Relaxed structures: CsK2Br3

In CsK2Br3, one Br atom in 12 (next to 6 K) was replaced by S, Cl or Se. All runs used one cell of 24 atoms, in which the atoms and the lattice relaxed.

CsK2Br3 (P-3m1), relaxed in r2SCAN+rVV10:
{"group": "P-3m1", "cell": {"a": 4.749, "c": 11.861}, "sites": [["Br", "1b", 0, 0, 0.5], ["Br", "2d", "1/3", "2/3", 0.8078], ["Cs", "1a", 0, 0, 0], ["K", "2d", "1/3", "2/3", 0.3459]]}

CsK2Br3 (P-3m1), relaxed in HISS:
{"group": "P-3m1", "cell": {"a": 4.829, "c": 11.936}, "sites": [["Br", "1b", 0, 0, 0.5], ["Br", "2d", "1/3", "2/3", 0.1893], ["Cs", "1a", 0, 0, 0], ["K", "2d", "1/3", "2/3", 0.6555]]}

S substituting for Br (next to 6 K) in CsK2Br3 (P-3m1), 1 in 12, spin-polarized, relaxed in HSE06:
{"group": "P-3m1", "cell": {"a": 9.775, "c": 11.833}, "sites": [["Br", "2d", "1/3", "2/3", 0.1903], ["Br", "3f", 0, 0.5, 0.5], ["Br", "6i", 0.1656, 0.3312, 0.8085], ["Cs", "1a", 0, 0, 0], ["Cs", "3e", 0, 0.5, 0], ["K", "2d", "1/3", "2/3", 0.6557], ["K", "6i", 0.1672, 0.3344, 0.349], ["S", "1b", 0, 0, 0.5]]}

S substituting for Br (next to 6 K) in CsK2Br3 (P-3m1), 1 in 12, spin-polarized, relaxed in PBEsol:
{"group": "P-3m1", "cell": {"a": 9.601, "c": 11.57}, "sites": [["Br", "2d", "1/3", "2/3", 0.1907], ["Br", "3f", 0, 0.5, 0.5], ["Br", "6i", 0.1655, 0.331, 0.808], ["Cs", "1a", 0, 0, 0], ["Cs", "3e", 0, 0.5, 0], ["K", "2d", "1/3", "2/3", 0.6552], ["K", "6i", 0.1669, 0.3338, 0.3495], ["S", "1b", 0, 0, 0.5]]}

S substituting for Br (next to 6 K) in CsK2Br3 (P-3m1), 1 in 12, spin-polarized, relaxed in r2SCAN:
{"group": "P-3m1", "cell": {"a": 9.686, "c": 11.775}, "sites": [["Br", "2d", "1/3", "2/3", 0.1926], ["Br", "3f", 0, 0.5, 0.5], ["Br", "6i", 0.1656, 0.3311, 0.8063], ["Cs", "1a", 0, 0, 0], ["Cs", "3e", 0, 0.5, 0], ["K", "2d", "1/3", "2/3", 0.6544], ["K", "6i", 0.1671, 0.3342, 0.3499], ["S", "1b", 0, 0, 0.5]]}

S substituting for Br (next to 6 K) in CsK2Br3 (P-3m1), 1 in 12, spin-polarized, relaxed in r2SCAN+rVV10:
{"group": "P-3m1", "cell": {"a": 9.572, "c": 11.653}, "sites": [["Br", "2d", "1/3", "2/3", 0.1935], ["Br", "3f", 0, 0.5, 0.5], ["Br", "6i", 0.1656, 0.3311, 0.8056], ["Cs", "1a", 0, 0, 0], ["Cs", "3e", 0, 0.5, 0], ["K", "2d", "1/3", "2/3", 0.654], ["K", "6i", 0.167, 0.334, 0.3501], ["S", "1b", 0, 0, 0.5]]}

S substituting for Br (next to 6 K) in CsK2Br3 (P-3m1), 1 in 12, spin-polarized, relaxed in HISS:
{"group": "P-3m1", "cell": {"a": 9.713, "c": 11.761}, "sites": [["Br", "2d", "1/3", "2/3", 0.1903], ["Br", "3f", 0, 0.5, 0.5], ["Br", "6i", 0.1656, 0.3313, 0.8086], ["Cs", "1a", 0, 0, 0], ["Cs", "3e", 0, 0.5, 0], ["K", "2d", "1/3", "2/3", 0.6557], ["K", "6i", 0.1672, 0.3344, 0.3488], ["S", "1b", 0, 0, 0.5]]}

Cl substituting for Br (next to 6 K) in CsK2Br3 (P-3m1), 1 in 12, relaxed in HSE06:
{"group": "P-3m1", "cell": {"a": 9.682, "c": 11.965}, "sites": [["Br", "2d", "1/3", "2/3", 0.1915], ["Br", "3f", 0, 0.5, 0.5], ["Br", "6i", 0.1663, 0.3326, 0.8095], ["Cl", "1b", 0, 0, 0.5], ["Cs", "1a", 0, 0, 0], ["Cs", "3e", 0, 0.5, 0], ["K", "2d", "1/3", "2/3", 0.6553], ["K", "6i", 0.1637, 0.3274, 0.3478]]}

Cl substituting for Br (next to 6 K) in CsK2Br3 (P-3m1), 1 in 12, relaxed in PBEsol:
{"group": "P-3m1", "cell": {"a": 9.496, "c": 11.745}, "sites": [["Br", "2d", "1/3", "2/3", 0.1921], ["Br", "3f", 0, 0.5, 0.5], ["Br", "6i", 0.1664, 0.3327, 0.8095], ["Cl", "1b", 0, 0, 0.5], ["Cs", "1a", 0, 0, 0], ["Cs", "3e", 0, 0.5, 0], ["K", "2d", "1/3", "2/3", 0.6553], ["K", "6i", 0.1636, 0.3273, 0.348]]}

Cl substituting for Br (next to 6 K) in CsK2Br3 (P-3m1), 1 in 12, relaxed in r2SCAN:
{"group": "P-3m1", "cell": {"a": 9.585, "c": 11.925}, "sites": [["Br", "2d", "1/3", "2/3", 0.1942], ["Br", "3f", 0, 0.5, 0.5], ["Br", "6i", 0.1663, 0.3327, 0.8075], ["Cl", "1b", 0, 0, 0.5], ["Cs", "1a", 0, 0, 0], ["Cs", "3e", 0, 0.5, 0], ["K", "2d", "1/3", "2/3", 0.6543], ["K", "6i", 0.1636, 0.3273, 0.349]]}

Cl substituting for Br (next to 6 K) in CsK2Br3 (P-3m1), 1 in 12, relaxed in r2SCAN+rVV10:
{"group": "P-3m1", "cell": {"a": 9.461, "c": 11.823}, "sites": [["Br", "2d", "1/3", "2/3", 0.1952], ["Br", "3f", 0, 0.5, 0.5], ["Br", "6i", 0.1664, 0.3327, 0.8069], ["Cl", "1b", 0, 0, 0.5], ["Cs", "1a", 0, 0, 0], ["Cs", "3e", 0, 0.5, 0], ["K", "2d", "1/3", "2/3", 0.654], ["K", "6i", 0.1635, 0.3271, 0.3494]]}

Cl substituting for Br (next to 6 K) in CsK2Br3 (P-3m1), 1 in 12, relaxed in HISS:
{"group": "P-3m1", "cell": {"a": 9.619, "c": 11.895}, "sites": [["Br", "2d", "1/3", "2/3", 0.1916], ["Br", "3f", 0, 0.5, 0.5], ["Br", "6i", 0.1663, 0.3326, 0.8097], ["Cl", "1b", 0, 0, 0.5], ["Cs", "1a", 0, 0, 0], ["Cs", "3e", 0, 0.5, 0], ["K", "2d", "1/3", "2/3", 0.6554], ["K", "6i", 0.1637, 0.3273, 0.3479]]}

Se substituting for Br (next to 6 K) in CsK2Br3 (P-3m1), 1 in 12, spin-polarized, relaxed in HSE06:
{"group": "P-3m1", "cell": {"a": 9.813, "c": 11.849}, "sites": [["Br", "2d", "1/3", "2/3", 0.1885], ["Br", "3f", 0, 0.5, 0.5], ["Br", "6i", 0.1658, 0.3316, 0.8091], ["Cs", "1a", 0, 0, 0], ["Cs", "3e", 0, 0.5, 0], ["K", "2d", "1/3", "2/3", 0.6559], ["K", "6i", 0.1696, 0.3393, 0.3467], ["Se", "1b", 0, 0, 0.5]]}

Se substituting for Br (next to 6 K) in CsK2Br3 (P-3m1), 1 in 12, spin-polarized, relaxed in PBEsol:
{"group": "P-3m1", "cell": {"a": 9.639, "c": 11.582}, "sites": [["Br", "2d", "1/3", "2/3", 0.1886], ["Br", "3f", 0, 0.5, 0.5], ["Br", "6i", 0.1656, 0.3312, 0.8085], ["Cs", "1a", 0, 0, 0], ["Cs", "3e", 0, 0.5, 0], ["K", "2d", "1/3", "2/3", 0.6554], ["K", "6i", 0.1694, 0.3388, 0.3472], ["Se", "1b", 0, 0, 0.5]]}

Se substituting for Br (next to 6 K) in CsK2Br3 (P-3m1), 1 in 12, spin-polarized, relaxed in r2SCAN:
{"group": "P-3m1", "cell": {"a": 9.725, "c": 11.79}, "sites": [["Br", "2d", "1/3", "2/3", 0.1904], ["Br", "3f", 0, 0.5, 0.5], ["Br", "6i", 0.1657, 0.3314, 0.8069], ["Cs", "1a", 0, 0, 0], ["Cs", "3e", 0, 0.5, 0], ["K", "2d", "1/3", "2/3", 0.6545], ["K", "6i", 0.1695, 0.339, 0.3476], ["Se", "1b", 0, 0, 0.5]]}

Se substituting for Br (next to 6 K) in CsK2Br3 (P-3m1), 1 in 12, spin-polarized, relaxed in r2SCAN+rVV10:
{"group": "P-3m1", "cell": {"a": 9.61, "c": 11.664}, "sites": [["Br", "2d", "1/3", "2/3", 0.1912], ["Br", "3f", 0, 0.5, 0.5], ["Br", "6i", 0.1657, 0.3313, 0.8061], ["Cs", "1a", 0, 0, 0], ["Cs", "3e", 0, 0.5, 0], ["K", "2d", "1/3", "2/3", 0.6541], ["K", "6i", 0.1695, 0.339, 0.3477], ["Se", "1b", 0, 0, 0.5]]}

Se substituting for Br (next to 6 K) in CsK2Br3 (P-3m1), 1 in 12, spin-polarized, relaxed in HISS:
{"group": "P-3m1", "cell": {"a": 9.751, "c": 11.779}, "sites": [["Br", "2d", "1/3", "2/3", 0.1883], ["Br", "3f", 0, 0.5, 0.5], ["Br", "6i", 0.1658, 0.3316, 0.8093], ["Cs", "1a", 0, 0, 0], ["Cs", "3e", 0, 0.5, 0], ["K", "2d", "1/3", "2/3", 0.6559], ["K", "6i", 0.1697, 0.3393, 0.3465], ["Se", "1b", 0, 0, 0.5]]}
